Relaxed structures: Mo4IrCoSi2

In Mo4IrCoSi2, every Mo atom was replaced by Ru or Os. Each began in the structure of Mo4IrCoSi2, and the atoms and the lattice relaxed within its symmetry.

Mo4IrCoSi2 (P-4m2), spin-polarized, relaxed in PBEsol (VASP):
{"group": "P-4m2", "cell": {"a": 4.259, "c": 6.045}, "sites": [["Co", "1b", 0.5, 0.5, 0], ["Ir", "1d", 0, 0, 0.5], ["Mo", "1a", 0, 0, 0], ["Mo", "1c", 0.5, 0.5, 0.5], ["Mo", "2g", 0, 0.5, 0.2387], ["Si", "2g", 0, 0.5, 0.7578]]}

Mo4IrCoSi2 (P-4m2), spin-polarized, relaxed in LDA (our DFT code):
{"group": "P-4m2", "cell": {"a": 4.235, "c": 5.987}, "sites": [["Co", "1b", 0.5, 0.5, 0], ["Ir", "1d", 0, 0, 0.5], ["Mo", "1a", 0, 0, 0], ["Mo", "1c", 0.5, 0.5, 0.5], ["Mo", "2g", 0, 0.5, 0.238], ["Si", "2g", 0, 0.5, 0.758]]}

Ru4IrCoSi2 (P-4m2), spin-polarized, unstable to distortion according to a learned potential, relaxed in PBEsol (VASP):
{"group": "P-4m2", "cell": {"a": 4.421, "c": 5.341}, "sites": [["Co", "1b", 0.5, 0.5, 0], ["Ir", "1d", 0, 0, 0.5], ["Ru", "1a", 0, 0, 0], ["Ru", "1c", 0.5, 0.5, 0.5], ["Ru", "2g", 0, 0.5, 0.1891], ["Si", "2g", 0, 0.5, 0.726]]}

Ru4IrCoSi2 (P-4m2), spin-polarized, unstable to distortion according to a learned potential, relaxed in LDA (our DFT code) (doubtful):
{"group": "P-4m2", "cell": {"a": 4.395, "c": 5.301}, "sites": [["Co", "1b", 0.5, 0.5, 0], ["Ir", "1d", 0, 0, 0.5], ["Ru", "1a", 0, 0, 0], ["Ru", "1c", 0.5, 0.5, 0.5], ["Ru", "2g", 0, 0.5, 0.1871], ["Si", "2g", 0, 0.5, 0.7245]]}

Os4IrCoSi2 (P-4m2), unstable to distortion according to a learned potential, relaxed in LDA (our DFT code):
{"group": "P-4m2", "cell": {"a": 3.714, "c": 7.432}, "sites": [["Co", "1b", 0.5, 0.5, 0], ["Ir", "1d", 0, 0, 0.5], ["Os", "1a", 0, 0, 0], ["Os", "1c", 0.5, 0.5, 0.5], ["Os", "2g", 0, 0.5, 0.2458], ["Si", "2g", 0, 0.5, 0.7617]]}

Os4IrCoSi2 (P-4m2), unstable to distortion according to a learned potential, relaxed in r2SCAN (our DFT code):
{"group": "P-4m2", "cell": {"a": 3.743, "c": 7.488}, "sites": [["Co", "1b", 0.5, 0.5, 0], ["Ir", "1d", 0, 0, 0.5], ["Os", "1a", 0, 0, 0], ["Os", "1c", 0.5, 0.5, 0.5], ["Os", "2g", 0, 0.5, 0.2459], ["Si", "2g", 0, 0.5, 0.7609]]}

Os4IrCoSi2 (P-4m2), held on the lattice of Mo4IrCoSi2, spin-polarized, relaxed in PBEsol (VASP):
{"group": "P-4m2", "cell": {"a": 4.259, "c": 6.045}, "sites": [["Co", "1b", 0.5, 0.5, 0], ["Ir", "1d", 0, 0, 0.5], ["Os", "1a", 0, 0, 0], ["Os", "1c", 0.5, 0.5, 0.5], ["Os", "2g", 0, 0.5, 0.1987], ["Si", "2g", 0, 0.5, 0.7275]]}

Os4IrCoSi2 (P-4m2), held on the lattice of Mo4IrCoSi2, spin-polarized, relaxed in LDA (our DFT code):
{"group": "P-4m2", "cell": {"a": 4.235, "c": 5.987}, "sites": [["Co", "1b", 0.5, 0.5, 0], ["Ir", "1d", 0, 0, 0.5], ["Os", "1a", 0, 0, 0], ["Os", "1c", 0.5, 0.5, 0.5], ["Os", "2g", 0, 0.5, 0.1983], ["Si", "2g", 0, 0.5, 0.7281]]}

Os4IrCoSi2 (P-4m2), held on the lattice of Mo4IrCoSi2, spin-polarized, relaxed in r2SCAN (our DFT code) (doubtful):
{"group": "P-4m2", "cell": {"a": 4.283, "c": 6.085}, "sites": [["Co", "1b", 0.5, 0.5, 0], ["Ir", "1d", 0, 0, 0.5], ["Os", "1a", 0, 0, 0], ["Os", "1c", 0.5, 0.5, 0.5], ["Os", "2g", 0, 0.5, 0.2011], ["Si", "2g", 0, 0.5, 0.7204]]}
